Relaxed structures: OsOCl2

Sheets with different numbers of (001) layers were taken from layered OsOCl2, stacked as in the bulk. Each sheet stands free in vacuum, and its atoms and in-plane lattice relaxed.

OsOCl2 (Immm), relaxed in r2SCAN+D3(BJ) (our DFT code):
{"group": "Immm", "cell": {"a": 3.591, "b": 3.686, "c": 11.125}, "sites": [["Cl", "4j", 0, 0.5, 0.3582], ["O", "2d", 0, 0.5, 0], ["Os", "2a", 0, 0, 0]]}

OsOCl2 (Immm), relaxed in rVV10 (our DFT code):
{"group": "Immm", "cell": {"a": 3.662, "b": 3.735, "c": 10.953}, "sites": [["Cl", "4j", 0, 0.5, 0.354], ["O", "2d", 0, 0.5, 0], ["Os", "2a", 0, 0, 0]]}

OsOCl2 (Immm), relaxed in rev-vdW-DF2 (CP2K):
{"group": "Immm", "cell": {"a": 3.616, "b": 3.7, "c": 11.065}, "sites": [["Cl", "4j", 0, 0.5, 0.3567], ["O", "2d", 0, 0.5, 0], ["Os", "2a", 0, 0, 0]]}

A sheet of OsOCl2 (Immm), 1 layer, relaxed in r2SCAN+D3(BJ) (our DFT code):
4
Lattice="3.5691 0 0 0 3.6862 0 0 0 16.1981" pbc="T T F"
Cl 1.785 0 6.507
Os 0 0 8.099
O 0 1.843 8.099
Cl 1.785 0 9.692

A sheet of OsOCl2 (Immm), 1 layer, relaxed in rVV10 (our DFT code):
4
Lattice="3.6343 0 0 0 3.7334 0 0 0 16.1981" pbc="T T F"
Cl 1.817 0 6.484
Os 0 0 8.099
O 0 1.867 8.099
Cl 1.817 0 9.714

A sheet of OsOCl2 (Immm), 1 layer, relaxed in rev-vdW-DF2 (CP2K):
4
Lattice="3.593 0 0 0 3.6983 0 0 0 16.1981" pbc="T T F"
Cl 1.796 0 6.501
Os 0 0 8.099
O 0 1.849 8.099
Cl 1.796 0 9.697

A sheet of OsOCl2 (Immm), 2 layers, relaxed in r2SCAN+D3(BJ) (our DFT code):
8
Lattice="3.579 0 0 0 3.686 0 0 0 21.6748" pbc="T T F"
Cl 1.789 0 6.448
Os 0 0 8.039
O 0 1.843 8.039
Cl 1.789 0 9.619
Cl 0 1.843 12.056
O 1.789 0 13.636
Os 1.789 1.843 13.636
Cl 0 1.843 15.227

A sheet of OsOCl2 (Immm), 2 layers, relaxed in rVV10 (our DFT code):
8
Lattice="3.6463 0 0 0 3.7339 0 0 0 21.6748" pbc="T T F"
Cl 1.823 0 6.466
Os 0 0 8.08
O 0 1.867 8.081
Cl 1.823 0 9.682
Cl 0 1.867 11.992
O 1.823 0 13.594
Os 1.823 1.867 13.595
Cl 0 1.867 15.208

A sheet of OsOCl2 (Immm), 2 layers, relaxed in rev-vdW-DF2 (CP2K):
8
Lattice="3.6027 0 0 0 3.6989 0 0 0 21.6748" pbc="T T F"
Cl 1.801 0 6.451
Os 0 0 8.049
O 0 1.849 8.049
Cl 1.801 0 9.638
Cl 0 1.849 12.037
O 1.801 0 13.626
Os 1.801 1.849 13.626
Cl 0 1.849 15.224

A sheet of OsOCl2 (Immm), 3 layers, relaxed in r2SCAN+D3(BJ) (our DFT code):
12
Lattice="3.5834 0 0 0 3.6861 0 0 0 27.1515" pbc="T T F"
Cl 1.792 0 6.412
Os 0 0 8.001
O 0 1.843 8.002
Cl 1.792 0 9.58
Cl 0 1.843 11.995
O 1.792 0 13.576
Os 1.792 1.843 13.576
Cl 0 1.843 15.156
Cl 1.792 0 17.572
O 0 1.843 19.15
Os 0 0 19.15
Cl 1.792 0 20.74

A sheet of OsOCl2 (Immm), 3 layers, relaxed in rVV10 (our DFT code):
12
Lattice="3.6513 0 0 0 3.7342 0 0 0 27.1515" pbc="T T F"
Cl 1.826 0 6.463
Os 0 0 8.074
O 0 1.867 8.075
Cl 1.826 0 9.675
Cl 0 1.867 11.973
O 1.826 0 13.576
Os 1.826 1.867 13.576
Cl 0 1.867 15.179
Cl 1.826 0 17.477
Os 0 0 19.077
O 0 1.867 19.076
Cl 1.826 0 20.689

A sheet of OsOCl2 (Immm), 3 layers, relaxed in rev-vdW-DF2 (CP2K):
12
Lattice="3.6065 0 0 0 3.6991 0 0 0 27.1515" pbc="T T F"
Cl 1.803 0 6.41
Os 0 0 8.007
O 0 1.85 8.007
Cl 1.803 0 9.594
Cl 0 1.85 11.985
O 1.803 0 13.576
Os 1.803 1.85 13.576
Cl 0 1.85 15.166
Cl 1.803 0 17.557
Os 0 0 19.145
O 0 1.85 19.145
Cl 1.803 0 20.741
